Relaxed structures: Ge2BiSb3Te4Se4

In Ge2BiSb3Te4Se4, every Bi atom was replaced by Sc, Ga or In. Each began in the structure of Ge2BiSb3Te4Se4, and the atoms and the lattice relaxed within its symmetry.

Ge2InSb3Te4Se4 (Cm), held on the lattice of Ge2BiSb3Te4Se4, relaxed in PBEsol:
{"group": "Cm", "cell": {"a": 12.982, "b": 5.825, "c": 11.868, "beta": 115.05}, "sites": [["Ge", "2a", 0.4854, 0.5, 0.4871], ["Ge", "2a", 0.4959, 0.5, 0.9915], ["In", "2a", 0.4675, 0, 0.2057], ["Sb", "2a", 0.2454, 0.5, 0.6174], ["Sb", "2a", 0.2516, 0.5, 0.1195], ["Sb", "2a", 0.4735, 0, 0.7212], ["Se", "2a", 0.0079, 0.5, 0.5072], ["Se", "2a", 0.0181, 0.5, 0.0063], ["Se", "2a", 0.2498, 0, 0.1486], ["Se", "2a", 0.2523, 0, 0.6416], ["Te", "2a", 0.0157, 0, 0.7642], ["Te", "2a", 0.0224, 0, 0.2709], ["Te", "2a", 0.252, 0.5, 0.3821], ["Te", "2a", 0.2624, 0.5, 0.8869]]}
